Relaxed structures: Sc2GaN3

The Sc and Ga atoms of Sc2GaN3 were arranged in different patterns on the sites that they share. All patterns used one cell of 12 atoms with 6 of these sites, and the atoms and the lattice relaxed.

Sc2GaN3 (C2/c), relaxed in PBE (VASP):
{"group": "C2/c", "cell": {"a": 5.416, "b": 9.48, "c": 5.451, "beta": 108.85}, "sites": [["Ga", "4e", 0, 0.4205, 0.75], ["N", "4c", 0.25, 0.25, 0], ["N", "8f", 0.2445, 0.4181, 0.5007], ["Sc", "4e", 0, 0.0851, 0.75], ["Sc", "4e", 0, 0.2506, 0.25]]}

Sc2GaN3 (C2/m), relaxed in PBE (VASP):
{"group": "C2/m", "cell": {"a": 5.469, "b": 9.459, "c": 5.425, "beta": 109.78}, "sites": [["Ga", "4h", 0, 0.3341, 0.5], ["N", "4i", 0.2446, 0.5, 0.745], ["N", "8j", 0.2499, 0.3316, 0.2527], ["Sc", "2b", 0, 0.5, 0], ["Sc", "2c", 0, 0, 0.5], ["Sc", "4g", 0, 0.1676, 0]]}
